Relaxed structures: CuBiOTe

One point defect at a time was put into CuBiOTe: O vacancy; Bi-on-Te antisite; Bi vacancy. The perfect cell has 32 atoms. Its lattice was held, and the atoms relaxed.

A neutral O vacancy in CuBiOTe (P4/nmm), 32-atom cell, relaxed in PBE (VASP):
31
Lattice="0 8.1214 0 -8.1214 0 0 4.0607 4.0607 9.7333" pbc="T T T"
O -6.048 2.021 0.047
O -8.115 4.035 0.01
Bi -1.805 8.138 1.112
Bi -6.107 4.089 1.214
Bi -2.044 4.084 1.21
Bi -5.887 8.131 1.334
Te -4.058 1.992 3.146
Te -0.031 2.102 3.121
Te -4.047 6.086 3.097
Te -0.013 6.189 3.158
Cu -4.187 4.043 4.843
Cu -6.051 6.077 4.834
Cu 2.024 2.035 4.862
Cu -0.073 4.132 4.862
Cu -2.037 6.097 4.862
Cu -4.008 8.068 4.862
Cu 0.016 8.246 4.881
Cu -2.017 10.111 4.889
Te -2.129 4.072 6.566
Te 1.957 4.091 6.603
Te -2.027 8.107 6.626
Te 2.068 8.117 6.577
Bi -4.072 9.946 8.39
Bi -0.024 6.103 8.514
Bi -0.029 10.167 8.51
Bi -4.079 5.865 8.612
O 0.024 4.053 9.714
O 1.935 6.185 9.728
O -0.033 8.153 9.728
O 2.038 10.108 9.677
O -2.042 10.162 9.728

A neutral Bi-on-Te antisite in CuBiOTe (P4/nmm), 32-atom cell, relaxed in PBE (VASP):
{"group": "I4mm", "cell": {"a": 8.121, "c": 19.467}, "sites": [["Bi", "2a", 0, 0, 0.1851], ["Bi", "2a", 0, 0, 0.4082], ["Bi", "2a", 0, 0, 0.6883], ["Bi", "4b", 0, 0.5, 0.1865], ["Bi", "8c", 0.248, 0.248, 0.3124], ["Cu", "8d", 0, 0.2457, 0.9996], ["Cu", "8d", 0, 0.2483, 0.5024], ["O", "8d", 0, 0.251, 0.7489], ["O", "8d", 0, 0.2514, 0.2494], ["Te", "2a", 0, 0, 0.9091], ["Te", "4b", 0, 0.5, 0.4137], ["Te", "8c", 0.2475, 0.2475, 0.0894]]}

A neutral Bi vacancy in CuBiOTe (P4/nmm), 32-atom cell, relaxed in PBE (VASP):
{"group": "I4mm", "cell": {"a": 8.121, "c": 19.467}, "sites": [["Bi", "2a", 0, 0, 0.1862], ["Bi", "4b", 0, 0.5, 0.1894], ["Bi", "8c", 0.2434, 0.2434, 0.8066], ["Cu", "8d", 0, 0.2466, 0.0025], ["Cu", "8d", 0, 0.2481, 0.5005], ["O", "8d", 0, 0.2441, 0.2466], ["O", "8d", 0, 0.2732, 0.7544], ["Te", "2a", 0, 0, 0.4137], ["Te", "2a", 0, 0, 0.912], ["Te", "4b", 0, 0.5, 0.417], ["Te", "8c", 0.2474, 0.2474, 0.5864]]}
